Relaxed structures: CaMg2N2

In CaMg2N2, one N atom in 12 was replaced by Si, Se or Bi. All runs used one cell of 30 atoms, in which the atoms and the lattice relaxed.

CaMg2N2 (P-3m1), relaxed in N12 (VASP):
{"group": "P-3m1", "cell": {"a": 3.491, "c": 6.025}, "sites": [["Ca", "1a", 0, 0, 0], ["Mg", "2d", "1/3", "2/3", 0.641], ["N", "2d", "1/3", "2/3", 0.2659]]}

Si substituting for N in CaMg2N2 (P-3m1), 1 in 12, spin-polarized, relaxed in r2SCAN (VASP):
{"group": "P31m", "cell": {"a": 6.216, "c": 12.503}, "sites": [["Ca", "3c", 0, 0.6376, 0.4887], ["Ca", "3c", 0, 0.6682, 0.0062], ["Mg", "1a", 0, 0, 0.3252], ["Mg", "1a", 0, 0, 0.8271], ["Mg", "2b", "1/3", "2/3", 0.3086], ["Mg", "2b", "1/3", "2/3", 0.8368], ["Mg", "3c", 0, 0.3281, 0.179], ["Mg", "3c", 0, 0.3787, 0.689], ["N", "1a", 0, 0, 0.131], ["N", "2b", "1/3", "2/3", 0.1325], ["N", "2b", "1/3", "2/3", 0.6337], ["N", "3c", 0, 0.3386, 0.3548], ["N", "3c", 0, 0.34, 0.8737], ["Si", "1a", 0, 0, 0.619]]}

Si substituting for N in CaMg2N2 (P-3m1), 1 in 12, spin-polarized, relaxed in PBEsol (VASP):
{"group": "P31m", "cell": {"a": 6.202, "c": 12.496}, "sites": [["Ca", "3c", 0, 0.6346, 0.4892], ["Ca", "3c", 0, 0.6692, 0.007], ["Mg", "1a", 0, 0, 0.3296], ["Mg", "1a", 0, 0, 0.8271], ["Mg", "2b", "1/3", "2/3", 0.3094], ["Mg", "2b", "1/3", "2/3", 0.8395], ["Mg", "3c", 0, 0.3268, 0.1787], ["Mg", "3c", 0, 0.3803, 0.6882], ["N", "1a", 0, 0, 0.1271], ["N", "2b", "1/3", "2/3", 0.1313], ["N", "2b", "1/3", "2/3", 0.6286], ["N", "3c", 0, 0.3389, 0.3559], ["N", "3c", 0, 0.3396, 0.8748], ["Si", "1a", 0, 0, 0.6171]]}

Si substituting for N in CaMg2N2 (P-3m1), 1 in 12, spin-polarized, relaxed in N12 (VASP):
{"group": "P31m", "cell": {"a": 6.13, "c": 12.48}, "sites": [["Ca", "3c", 0, 0.33, 0.9925], ["Ca", "3c", 0, 0.3632, 0.5111], ["Mg", "1a", 0, 0, 0.1743], ["Mg", "1a", 0, 0, 0.6713], ["Mg", "2b", "1/3", "2/3", 0.1593], ["Mg", "2b", "1/3", "2/3", 0.6908], ["Mg", "3c", 0, 0.6171, 0.312], ["Mg", "3c", 0, 0.6731, 0.8208], ["N", "1a", 0, 0, 0.8726], ["N", "2b", "1/3", "2/3", 0.3731], ["N", "2b", "1/3", "2/3", 0.8678], ["N", "3c", 0, 0.6602, 0.1248], ["N", "3c", 0, 0.6617, 0.6449], ["Si", "1a", 0, 0, 0.3818]]}

Se substituting for N in CaMg2N2 (P-3m1), 1 in 12, relaxed in r2SCAN (VASP):
{"group": "P31m", "cell": {"a": 6.212, "c": 12.435}, "sites": [["Ca", "3c", 0, 0.3342, 0.993], ["Ca", "3c", 0, 0.3591, 0.5127], ["Mg", "1a", 0, 0, 0.1677], ["Mg", "1a", 0, 0, 0.6805], ["Mg", "2b", "1/3", "2/3", 0.1648], ["Mg", "2b", "1/3", "2/3", 0.6892], ["Mg", "3c", 0, 0.6157, 0.3116], ["Mg", "3c", 0, 0.6702, 0.8204], ["N", "1a", 0, 0, 0.8672], ["N", "2b", "1/3", "2/3", 0.3665], ["N", "2b", "1/3", "2/3", 0.8664], ["N", "3c", 0, 0.6633, 0.1316], ["N", "3c", 0, 0.6653, 0.6425], ["Se", "1a", 0, 0, 0.3753]]}

Se substituting for N in CaMg2N2 (P-3m1), 1 in 12, relaxed in PBEsol (VASP):
{"group": "P31m", "cell": {"a": 6.192, "c": 12.544}, "sites": [["Ca", "3c", 0, 0.6413, 0.4865], ["Ca", "3c", 0, 0.6687, 0.009], ["Mg", "1a", 0, 0, 0.3208], ["Mg", "1a", 0, 0, 0.8326], ["Mg", "2b", "1/3", "2/3", 0.3116], ["Mg", "2b", "1/3", "2/3", 0.8414], ["Mg", "3c", 0, 0.3302, 0.1795], ["Mg", "3c", 0, 0.3913, 0.6868], ["N", "1a", 0, 0, 0.1316], ["N", "2b", "1/3", "2/3", 0.1326], ["N", "2b", "1/3", "2/3", 0.6229], ["N", "3c", 0, 0.3354, 0.3584], ["N", "3c", 0, 0.3368, 0.8706], ["Se", "1a", 0, 0, 0.625]]}

Se substituting for N in CaMg2N2 (P-3m1), 1 in 12, relaxed in N12 (VASP):
{"group": "P31m", "cell": {"a": 6.123, "c": 12.573}, "sites": [["Ca", "3c", 0, 0.3305, 0.9902], ["Ca", "3c", 0, 0.3574, 0.5142], ["Mg", "1a", 0, 0, 0.1681], ["Mg", "1a", 0, 0, 0.6801], ["Mg", "2b", "1/3", "2/3", 0.1572], ["Mg", "2b", "1/3", "2/3", 0.6882], ["Mg", "3c", 0, 0.604, 0.3144], ["Mg", "3c", 0, 0.6694, 0.82], ["N", "1a", 0, 0, 0.8671], ["N", "2b", "1/3", "2/3", 0.3803], ["N", "2b", "1/3", "2/3", 0.8657], ["N", "3c", 0, 0.6634, 0.1284], ["N", "3c", 0, 0.665, 0.6422], ["Se", "1a", 0, 0, 0.3735]]}

Bi substituting for N in CaMg2N2 (P-3m1), 1 in 12, relaxed in r2SCAN (VASP):
{"group": "P31m", "cell": {"a": 6.279, "c": 12.593}, "sites": [["Bi", "1a", 0, 0, 0.3931], ["Ca", "3c", 0, 0.3343, 0.9919], ["Ca", "3c", 0, 0.4001, 0.5085], ["Mg", "1a", 0, 0, 0.1685], ["Mg", "1a", 0, 0, 0.6572], ["Mg", "2b", "1/3", "2/3", 0.1604], ["Mg", "2b", "1/3", "2/3", 0.6961], ["Mg", "3c", 0, 0.6102, 0.3065], ["Mg", "3c", 0, 0.6813, 0.821], ["N", "1a", 0, 0, 0.8802], ["N", "2b", "1/3", "2/3", 0.3647], ["N", "2b", "1/3", "2/3", 0.8695], ["N", "3c", 0, 0.6593, 0.1286], ["N", "3c", 0, 0.6599, 0.65]]}

Bi substituting for N in CaMg2N2 (P-3m1), 1 in 12, relaxed in PBEsol (VASP):
{"group": "P31m", "cell": {"a": 6.264, "c": 12.602}, "sites": [["Bi", "1a", 0, 0, 0.3962], ["Ca", "3c", 0, 0.3337, 0.9909], ["Ca", "3c", 0, 0.4075, 0.5073], ["Mg", "1a", 0, 0, 0.1684], ["Mg", "1a", 0, 0, 0.6508], ["Mg", "2b", "1/3", "2/3", 0.1571], ["Mg", "2b", "1/3", "2/3", 0.6956], ["Mg", "3c", 0, 0.6094, 0.3064], ["Mg", "3c", 0, 0.6837, 0.8212], ["N", "1a", 0, 0, 0.8858], ["N", "2b", "1/3", "2/3", 0.3693], ["N", "2b", "1/3", "2/3", 0.8713], ["N", "3c", 0, 0.6596, 0.1283], ["N", "3c", 0, 0.6598, 0.65]]}

Bi substituting for N in CaMg2N2 (P-3m1), 1 in 12, relaxed in N12 (VASP):
{"group": "P31m", "cell": {"a": 6.199, "c": 12.619}, "sites": [["Bi", "1a", 0, 0, 0.6038], ["Ca", "3c", 0, 0.5893, 0.4918], ["Ca", "3c", 0, 0.6669, 0.0101], ["Mg", "1a", 0, 0, 0.3487], ["Mg", "1a", 0, 0, 0.8304], ["Mg", "2b", "1/3", "2/3", 0.3043], ["Mg", "2b", "1/3", "2/3", 0.8442], ["Mg", "3c", 0, 0.3154, 0.1799], ["Mg", "3c", 0, 0.3971, 0.6935], ["N", "1a", 0, 0, 0.1149], ["N", "2b", "1/3", "2/3", 0.1303], ["N", "2b", "1/3", "2/3", 0.6285], ["N", "3c", 0, 0.3395, 0.3488], ["N", "3c", 0, 0.3414, 0.8718]]}
